Ni20B6Sn3 (Fm-3m)

The starting structure is Materials Project mp-29724.

VASP relaxed the atoms and the lattice in PBE, with PBE PAW potentials (B, Ni_pv, Sn_d), a 520 eV cutoff, Gaussian smearing of 0.1 eV and 4×4×4 k-points along the computed cell's own vectors. The spins are collinear and spin–orbit coupling is left out, so no moment has an orbital part. An atom's moment is the part within a sphere round it, so the atoms' moments needn't add up to the cell's.

Computing times, on virtual CPUs of a shared Intel Xeon server
Method | k-points | Work | Runs | Total CPU time
PBE (VASP) | 4×4×4 | 1 cell of 29 atoms, relaxed | 2 | 55 min
A total includes any relaxation, mostly from another method's geometry, and further runs for band edges, spin states, other properties or references, whose cells and meshes can differ.

The PBE formation energy is against the pure elements, each relaxed by the same method, and has no fitted corrections. In a test on known compounds, such values lay typically 0.05 eV per atom from measured enthalpies, and over 0.18 in one case of ten. It doesn't show whether the crystal is stable against other compounds.

The crystal is cubic, Fm-3m (No. 225), with a = 10.667 Å. These and the sites are of the conventional cell, and the computed one has 29 atoms.

Element | Site | Position | Spin moment in PBE (μB)
B | 24e | 0, 0, 0.2753 | 0.00
Ni | 48h | 0, 0.1707, 0.1707 | 0.00
Ni | 32f | 0.1144, 0.1144, 0.3856 | 0.00
Sn | 8c | 1/4, 1/4, 1/4 | 0.00
Sn | 4a | 0, 0, 0 | 0.00

Property | Method and value
Net spin moment of the 29-atom cell | PBE gives 0.00 μB
Formation energy | PBE gives −0.266 eV/atom
Volume | PBE gives 10.46 Å³ per atom

In PBE the state given has no atom with a moment of 0.1 μB or more, and no gap or one of under 0.1 eV. Its spins started with sizes of 1.5 μB on Ni. The crystal was relaxed from a start with parallel spins. No antiparallel start was tried, and one might keep its moments. The relaxation kept the symmetry of the atoms and their starting spins. Any distortions of under 0.02 Å were then averaged out.

The measured lattice constant a is 10.598 Å (Crystallography Open Database entry 1510790, 1963), while PBE gives 10.667 Å.